Relaxed structures: MnFe2Al

Films of MnFe2Al with (110) faces were cut to different thicknesses. Each has the bulk's composition, and bare surfaces. The in-plane lattice was held at the bulk's, and all atoms relaxed.

MnFe2Al (Fm-3m), spin-polarized, not the ground state, relaxed in PBEsol (GPAW):
{"group": "Fm-3m", "cell": {"a": 5.621}, "sites": [["Al", "4a", 0, 0, 0], ["Fe", "8c", 0.25, 0.25, 0.25], ["Mn", "4b", 0, 0, 0.5]]}

The (110) surface of MnFe2Al (Fm-3m), 4.0 Å film, spin-polarized, not the ground state, relaxed in PBEsol (GPAW):
8
Lattice="3.9749 0 0 0 5.6214 0 0 0 14.9875" pbc="T T F"
Al 1.987 2.811 6.184
Fe 0 1.29 6.61
Fe 0 4.331 6.61
Mn 1.987 0 6.747
Mn 0 2.811 8.24
Fe 1.987 1.52 8.377
Fe 1.987 4.101 8.377
Al 0 0 8.804

The (110) surface of MnFe2Al (Fm-3m), 6.0 Å film, spin-polarized, not the ground state, relaxed in PBEsol (GPAW):
12
Lattice="3.9749 0 0 0 5.6214 0 0 0 16.9749" pbc="T T F"
Al 1.987 2.811 6.296
Fe 0 1.369 6.535
Fe 0 4.252 6.535
Mn 1.987 0 6.622
Al 0 0 8.487
Fe 1.987 1.46 8.487
Mn 0 2.811 8.487
Fe 1.987 4.161 8.487
Mn 1.987 0 10.353
Fe 0 1.369 10.44
Fe 0 4.252 10.44
Al 1.987 2.811 10.679

The (110) surface of MnFe2Al (Fm-3m), 7.9 Å film, spin-polarized, not the ground state, relaxed in PBEsol (GPAW):
16
Lattice="3.9749 0 0 0 5.6214 0 0 0 18.9624" pbc="T T F"
Al 1.987 2.811 6.323
Fe 0 1.339 6.548
Fe 0 4.282 6.548
Mn 1.987 0 6.568
Fe 1.987 1.408 8.45
Fe 1.987 4.213 8.45
Al 0 0 8.55
Mn 0 2.811 8.465
Al 1.987 2.811 10.413
Mn 1.987 0 10.497
Fe 0 1.403 10.513
Fe 0 4.219 10.513
Fe 1.987 1.472 12.415
Mn 0 2.811 12.395
Fe 1.987 4.15 12.415
Al 0 0 12.639
